NaLiCuF6 (P-31c)

This crystal was modelled from NaLiCuF6 (P312) by rearranging the Li and Cu atoms into a pattern of space group P-31c.

Structure relaxed by PBEsol in the program Quantum ESPRESSO. Relaxed separately: the machine-learned potential SevenNet-0.

Computing times, on virtual CPUs of a shared AMD EPYC server
Method | k-points | One run
PBEsol (Quantum ESPRESSO) | 7×7×3 | 1.7 min on 16 CPUs
r2SCAN (VASP) | 7×7×3 | not given
HSE06 (VASP) | 4×4×2 | not given
SevenNet-0 | n/a | under 1 s on 1 CPU
One run is the wall time to compute the 18-atom cell from scratch, at fixed geometry with those k-points, plus any analysis of its bands, orbitals and charges, which differs between methods.

PBEsol often misses the gap of magnetic compounds like this one. The density of states is a broadened average over interpolated bands, and can be 20% or more from the value at the Fermi level itself. Bulk NaLiCuF6 (P-31c order) was computed with parallel spins. At its relaxed geometry under PBEsol, one antiparallel start ends within 15 meV per magnetic atom, so the true order is left open.

{"space_group": "P-31c (No. 163)", "abc_angstrom": [5.043, 5.043, 9.876], "angles": [90, 90, 120], "sites": [["Li", "2c", 0.3333, 0.6667, 0.25], ["Cu", "2d", 0.6667, 0.3333, 0.25], ["F", "12i", 0.3775, 0.0252, 0.3553], ["Na", "2b", 0, 0, 0]]}

Property | PBEsol | SevenNet-0
Formation energy (eV/atom) | −1.928 | −1.918
Spin moment per atom (μB) | 0.11 | n/a
Volume per atom (Å³) | 12.09 | 12.30
Bulk modulus (GPa) | n/a | 31
Density of states within 0.4 eV of E_F (states/eV per atom) | 0.35 | n/a

It has no band gap in PBEsol, and the states at the Fermi level are mainly F p and Cu d. PBEsol+DMFT in the program w2dynamics has no result, as its self-consistent loop didn't settle.

At 0 K, SevenNet-0 finds no imaginary vibration in a supercell of 72 atoms.